Relaxed structures: TaNbP2

A uniaxial stress strained TaNbP2 along [010]. Positive strain is tensile. Indices refer to the conventional cell of the ordered crystal (Pmm2). On the hexagonal axes of the simpler crystal in which Nb and Ta aren't told apart, [010] is of the type <0001>. The atoms and the rest of the lattice relaxed, so that the only stress is the imposed one.

TaNbP2 (Pmm2), -0.8% uniaxial strain along [010], relaxed in PBE (VASP):
{"group": "Pmm2", "cell": {"a": 3.309, "b": 3.335, "c": 5.775}, "sites": [["Nb", "1c", 0.5, 0, 0.3327], ["P", "1a", 0, 0, 0.6665], ["P", "1b", 0, 0.5, 0.1668], ["Ta", "1d", 0.5, 0.5, 0.8339]]}

TaNbP2 (Pmm2), +0.8% uniaxial strain along [010], relaxed in PBE (VASP):
{"group": "Pmm2", "cell": {"a": 3.315, "b": 3.363, "c": 5.742}, "sites": [["Nb", "1b", 0, 0.5, 0.6672], ["P", "1a", 0, 0, 0.3334], ["P", "1c", 0.5, 0, 0.8333], ["Ta", "1d", 0.5, 0.5, 0.1661]]}

TaNbP2 (Pmm2), +1.6% uniaxial strain along [010], relaxed in PBE (VASP):
{"group": "Pmm2", "cell": {"a": 3.304, "b": 3.389, "c": 5.725}, "sites": [["Nb", "1b", 0, 0.5, 0.6672], ["P", "1a", 0, 0, 0.3334], ["P", "1c", 0.5, 0, 0.8334], ["Ta", "1d", 0.5, 0.5, 0.1661]]}

TaNbP2 (Pmm2), +1.6% uniaxial strain along [010], other dimensions held, relaxed in PBE (VASP):
{"group": "Pmm2", "cell": {"a": 3.325, "b": 3.389, "c": 5.758}, "sites": [["Nb", "1b", 0, 0.5, 0.6672], ["P", "1a", 0, 0, 0.3333], ["P", "1c", 0.5, 0, 0.8334], ["Ta", "1d", 0.5, 0.5, 0.1661]]}
